Computed properties of In3AlP2SbAs (Cm)

In3AlP2SbAs was built from In3AlP2As2 (Cmm2; itself made from InAs by substitution) by replacing 50% of the As by Sb in an ordered pattern.

VASP relaxed the cell in r2SCAN, with PBE PAW potentials (Al, P, As, In_d, Sb), a 450 eV cutoff, Gaussian smearing of 0.02 eV. A copy was also relaxed with PBEsol (VASP) and the machine-learned potential MACE-MPA-0.

Computing times, on virtual CPUs of a shared Intel Xeon server
Method | k-points | One run
r2SCAN (VASP) | 4×4×4 | not given
PBEsol (VASP) | 4×4×4 | not given
mBJ (VASP) | 4×4×4 | not given
PBE0@PBE (GPAW) | 2×2×2 | 45 s on 2 CPUs
G0W0@PBE (VASP) | 2×2×2 | not given
MACE-MPA-0 | n/a | under 1 s on 1 CPU
One run is the wall time to compute the 8-atom cell from scratch, at fixed geometry with those k-points, plus any analysis of its bands, orbitals and charges, which differs between methods.

Spin-orbit coupling is left out of the properties listed below, though the crystal holds Sb. The formation energy's elemental references include orthorhombic P.

data_In3AlP2SbAs
_symmetry_space_group_name_H-M 'Cm'
_symmetry_Int_Tables_number 8
_cell_length_a 8.522
_cell_length_b 8.462
_cell_length_c 6.016
_cell_angle_alpha 90
_cell_angle_beta 90.31
_cell_angle_gamma 90
loop_
_atom_site_label
_atom_site_fract_x
_atom_site_fract_y
_atom_site_fract_z
Al1 0.5102 0 0.7288
P1 0.0002 0.2603 0.5104
Sb1 0.2625 0 0.9879
As1 0.7385 0 0.9893
In1 0.9914 0 0.7392
In2 0.2486 0.2567 0.267

Method | Band gap (eV) | Formation energy (eV/atom) | Volume per atom (Å³) | Bulk modulus (GPa)
r2SCAN | 0.58 | −0.356 | 27.11 | n/a
PBEsol | 0.21 | −0.187 | 26.82 | 60
MACE-MPA-0 | n/a | −0.241 | 27.83 | 60

In r2SCAN the gap is direct; the valence edge is mainly Sb p, As p and P p. The hybrid PBE0@PBE in the program GPAW disagrees on the band gap, giving 1.46 eV. mBJ in the program VASP disagrees on the band gap, giving 0.90 eV. The tight-binding model GFN1-xTB has no result, as it failed a test of convergence.

At 0 K, r2SCAN finds no imaginary vibration at the zone centre. Its r2SCAN energy of mixing from In3AlP2As2 and In3AlP2Sb2 in the Cmm2 structure is +10 meV/atom.